ScRhPb (Pnma)

ScRhPb was derived from ScRhSi (Pnma) by replacing Si by Pb.

Method
We optimised the atoms and lattice with plane-wave r2SCAN in our DFT code, keeping the symmetry. For comparison we relaxed it with the hybrid HSE06 (our DFT code), PBEsol (our DFT code) and the machine-learned potential MACE-MPA-0.

Computing times, on virtual CPUs of a shared AMD EPYC server
Method | k-points | One run
r2SCAN (our DFT code) | 5×7×4 | 88 s on 1 CPU
r2SCAN (VASP) | 5×7×4 | not given
PBEsol (our DFT code) | 5×7×4 | 42 s on 1 CPU
v2-sregTM (VASP) | 5×7×4 | not given
r2SCAN+SOC (our DFT code) | 5×7×4 | 1.7 min on 2 CPUs
HSE06 (our DFT code) | 5×7×4 | 81 s on 8 CPUs
MACE-MPA-0 | n/a | under 1 s on 1 CPU
PBEsol+DMFT (w2dynamics) | 8×6×4 | not given
One run is the wall time to compute the 12-atom cell from scratch, at fixed geometry with those k-points, plus any analysis of its bands, orbitals and charges, which differs between methods. DMFT's k-points and times are for primitive cells, which can have fewer atoms, and one run covers its bands and all the iterations of its loop.

HSE06 tends to make a metal's bands too wide and its moments too large, so a GGA is often nearer to measurement. The density of states is a broadened average over interpolated bands, and can be 20% or more from the value at the Fermi level itself.

Structure
{"space_group": "Pnma (No. 62)", "abc_angstrom": [6.891, 4.456, 7.956], "angles": [90, 90, 90], "sites": [["Pb", "4c", 0.2334, 0.25, 0.0904], ["Sc", "4c", 0.0135, 0.25, 0.7527], ["Rh", "4c", 0.1375, 0.25, 0.4279]]}

Properties
Property | Method and value
Formation energy (eV/atom) | r2SCAN gives −0.604, HSE06 gives −0.704, PBEsol gives −0.527, MACE-MPA-0 gives −0.516
Volume per atom (Å³) | r2SCAN gives 20.36, HSE06 gives 20.13, PBEsol gives 19.65, MACE-MPA-0 gives 20.91
Bulk modulus (GPa) | PBEsol gives 91, MACE-MPA-0 gives 78
Density of states within 0.4 eV of E_F (states/eV per atom) | r2SCAN gives 0.47, HSE06 gives 0.30, PBEsol gives 0.51
Shear modulus (GPa) | PBEsol gives 24, MACE-MPA-0 gives 22
Debye temperature from elasticity (K) | PBEsol gives 193, MACE-MPA-0 gives 188
Highest phonon at Γ (cm⁻¹) | PBEsol gives 234, MACE-MPA-0 gives 210

It has no band gap in r2SCAN, and the states at the Fermi level are mainly Sc d and Rh d. It has none in HSE06 either. Dynamical mean-field theory (PBEsol+DMFT in w2dynamics; U = 4.5 eV and J = 0.67 eV on Rh d) describes the paramagnet at 600 K. Such results depend on U and J. The paramagnet is a Fermi liquid. It has a mass enhancement of 1.0 and no large unscreened d moment.

Stability
At 0 K, PBEsol finds no imaginary vibration at the zone centre.